Computed properties of PtGe4 (P3121)

PtGe4 was built from IrGe4 (P3121) by replacing Ir by Pt.

How was it computed?
The geometry is from r2SCAN (VASP, 500 eV cutoff) under symmetry constraints. Values from PBEsol (VASP) and the machine-learned potential SevenNet-0 follow a separate relaxation.

Computing times, on virtual CPUs of a shared Intel Xeon server
Method | k-points | One run
r2SCAN (VASP) | 6×6×4 | not given
r2SCAN (GPAW) | 6×6×4 | 3.5 min on 8 CPUs
PBEsol (VASP) | 6×6×4 | not given
OFR2 (VASP) | 6×6×4 | not given
SevenNet-0 | n/a | under 1 s on 1 CPU
One run is the wall time to compute the 15-atom cell from scratch, at fixed geometry with those k-points, plus any analysis of its bands, orbitals and charges, which differs between methods.

The density of states is a broadened average over interpolated bands, and can be 20% or more from the value at the Fermi level itself. A review of the runs doubts the density of states, as the average over energy may be far from the value at the Fermi level itself, and can even change the other way.

What does the calculation predict?
Property | r2SCAN | PBEsol | SevenNet-0
Formation energy (eV/atom) | −0.063 | −0.185 | −0.184
Volume per atom (Å³) | 17.99 | 17.76 | 18.58
Bulk modulus (GPa) | n/a | n/a | 84
Density of states within 0.4 eV of E_F (states/eV per atom) | 0.24 | 0.27 | n/a

It has no band gap in r2SCAN, and the states at the Fermi level are mainly Ge p, Pt d and Ge s.

What is known of its stability?
At 0 K, SevenNet-0 finds no imaginary vibration in a supercell of 60 atoms.

Where are the atoms?
The crystal is trigonal (P3121). Its primitive cell in POSCAR format:
PtGe4
1.0
6.3094 0 0
-3.1547 5.4641 0
0 0 7.8277
Ge Pt
12 3
Direct
0.0995 0 0.8333
0 0.0995 0.1667
0.9005 0.9005 0.5
0.6281 0 0.8333
0 0.6281 0.1667
0.3719 0.3719 0.5
0.211 0.4829 0.9594
0.5171 0.7281 0.2928
0.2719 0.789 0.6261
0.4829 0.211 0.0406
0.7281 0.5171 0.7072
0.789 0.2719 0.3739
0.3179 0 0.3333
0 0.3179 0.6667
0.6821 0.6821 0